Relaxed structures: Mg3Hg3Se5S

Biaxial strain was applied to Mg3Hg3Se5S in the (001) plane. Positive strain is tensile. Indices refer to the conventional cell of the ordered crystal (Cm). On the hexagonal axes of the simpler crystal in which Se and S aren't told apart, (001) is of the type {0001}. The atoms and the rest of the lattice relaxed, so that the only stress is the imposed one.

Mg3Hg3Se5S (Cm), +0.5% biaxial strain in the (001) plane, relaxed in PBE (VASP):
{"group": "Cm", "cell": {"a": 7.517, "b": 13.025, "c": 7.372, "beta": 109.85}, "sites": [["Hg", "2a", 0.3405, 0, 0.0028], ["Hg", "4b", 0.3308, 0.3392, 0.0012], ["Mg", "2a", 0.3309, 0.5, 0.4913], ["Mg", "4b", 0.3358, 0.1669, 0.5089], ["S", "2a", 0.2102, 0.5, 0.1339], ["Se", "2a", 0.2027, 0, 0.6114], ["Se", "4b", 0.204, 0.335, 0.6108], ["Se", "4b", 0.2121, 0.1677, 0.1343]]}

Mg3Hg3Se5S (Cm), +1% biaxial strain in the (001) plane, relaxed in PBE (VASP):
{"group": "Cm", "cell": {"a": 7.554, "b": 13.089, "c": 7.35, "beta": 110.02}, "sites": [["Hg", "2a", 0.3409, 0, 0.0038], ["Hg", "4b", 0.3312, 0.3392, 0.0023], ["Mg", "2a", 0.3312, 0.5, 0.4922], ["Mg", "4b", 0.3361, 0.1669, 0.5096], ["S", "2a", 0.21, 0.5, 0.1333], ["Se", "2a", 0.2025, 0, 0.6104], ["Se", "4b", 0.2037, 0.335, 0.6098], ["Se", "4b", 0.2118, 0.1677, 0.1334]]}

Mg3Hg3Se5S (Cm), +1.5% biaxial strain in the (001) plane, relaxed in PBE (VASP):
{"group": "Cm", "cell": {"a": 7.591, "b": 13.154, "c": 7.328, "beta": 110.18}, "sites": [["Hg", "2a", 0.3412, 0, 0.0048], ["Hg", "4b", 0.3315, 0.3392, 0.0034], ["Mg", "2a", 0.3315, 0.5, 0.4931], ["Mg", "4b", 0.3363, 0.1669, 0.5102], ["S", "2a", 0.2099, 0.5, 0.1327], ["Se", "2a", 0.2024, 0, 0.6095], ["Se", "4b", 0.2033, 0.3349, 0.6089], ["Se", "4b", 0.2115, 0.1676, 0.1325]]}

Mg3Hg3Se5S (Cm), +1.5% biaxial strain in the (001) plane, other dimensions held, relaxed in PBE (VASP):
{"group": "Cm", "cell": {"a": 7.591, "b": 13.154, "c": 7.407, "beta": 109.96}, "sites": [["Hg", "2a", 0.3407, 0, 0.0035], ["Hg", "4b", 0.331, 0.3391, 0.0021], ["Mg", "2a", 0.331, 0.5, 0.4916], ["Mg", "4b", 0.3359, 0.1669, 0.5088], ["S", "2a", 0.2102, 0.5, 0.1336], ["Se", "2a", 0.2029, 0, 0.6112], ["Se", "4b", 0.2039, 0.335, 0.6107], ["Se", "4b", 0.2117, 0.1676, 0.1335]]}
